Relaxed structures: PbHgSe2

In PbHgSe2, every Hg atom was replaced by Mg, Zn or Cd. Each began in the structure of PbHgSe2, and the atoms and the lattice relaxed within its symmetry.

PbMgSe2 (P4/mmm), unstable to distortion according to a learned potential, relaxed in r2SCAN (VASP):
{"group": "P4/mmm", "cell": {"a": 3.572, "c": 14.659}, "sites": [["Mg", "2g", 0, 0, 0.1226], ["Pb", "2g", 0, 0, 0.3694], ["Se", "1c", 0.5, 0.5, 0], ["Se", "1d", 0.5, 0.5, 0.5], ["Se", "2h", 0.5, 0.5, 0.225]]}

PbMgSe2 (P4/mmm), unstable to distortion according to a learned potential, relaxed in PBEsol (GPAW):
{"group": "P4/mmm", "cell": {"a": 3.542, "c": 14.384}, "sites": [["Mg", "2g", 0, 0, 0.1229], ["Pb", "2g", 0, 0, 0.3697], ["Se", "1c", 0.5, 0.5, 0], ["Se", "1d", 0.5, 0.5, 0.5], ["Se", "2h", 0.5, 0.5, 0.2246]]}

PbZnSe2 (P4/mmm), unstable to distortion according to a learned potential, relaxed in r2SCAN (VASP):
{"group": "P4/mmm", "cell": {"a": 3.807, "c": 12.636}, "sites": [["Pb", "2g", 0, 0, 0.3567], ["Se", "1c", 0.5, 0.5, 0], ["Se", "1d", 0.5, 0.5, 0.5], ["Se", "2h", 0.5, 0.5, 0.2084], ["Zn", "2g", 0, 0, 0.1029]]}

PbZnSe2 (P4/mmm), unstable to distortion according to a learned potential, relaxed in PBEsol (GPAW):
{"group": "P4/mmm", "cell": {"a": 3.703, "c": 12.664}, "sites": [["Pb", "2g", 0, 0, 0.3592], ["Se", "1c", 0.5, 0.5, 0], ["Se", "1d", 0.5, 0.5, 0.5], ["Se", "2h", 0.5, 0.5, 0.2082], ["Zn", "2g", 0, 0, 0.1063]]}

PbCdSe2 (P4/mmm), unstable to distortion according to a learned potential, relaxed in r2SCAN (VASP):
{"group": "P4/mmm", "cell": {"a": 3.675, "c": 14.386}, "sites": [["Cd", "2g", 0, 0, 0.1176], ["Pb", "2g", 0, 0, 0.367], ["Se", "1c", 0.5, 0.5, 0], ["Se", "1d", 0.5, 0.5, 0.5], ["Se", "2h", 0.5, 0.5, 0.2358]]}

PbCdSe2 (P4/mmm), unstable to distortion according to a learned potential, relaxed in PBEsol (GPAW):
{"group": "P4/mmm", "cell": {"a": 3.654, "c": 13.849}, "sites": [["Cd", "2g", 0, 0, 0.1169], ["Pb", "2g", 0, 0, 0.3657], ["Se", "1c", 0.5, 0.5, 0], ["Se", "1d", 0.5, 0.5, 0.5], ["Se", "2h", 0.5, 0.5, 0.2313]]}

PbCdSe2 (P4/mmm), held on the lattice of PbHgSe2, relaxed in r2SCAN (VASP):
{"group": "P4/mmm", "cell": {"a": 4.061, "c": 13.107}, "sites": [["Cd", "2g", 0, 0, 0.109], ["Pb", "2g", 0, 0, 0.3613], ["Se", "1c", 0.5, 0.5, 0], ["Se", "1d", 0.5, 0.5, 0.5], ["Se", "2h", 0.5, 0.5, 0.2882]]}

PbCdSe2 (P4/mmm), held on the lattice of PbHgSe2, relaxed in PBEsol (GPAW):
{"group": "P4/mmm", "cell": {"a": 3.984, "c": 12.696}, "sites": [["Cd", "2g", 0, 0, 0.1108], ["Pb", "2g", 0, 0, 0.3627], ["Se", "1c", 0.5, 0.5, 0], ["Se", "1d", 0.5, 0.5, 0.5], ["Se", "2h", 0.5, 0.5, 0.2792]]}
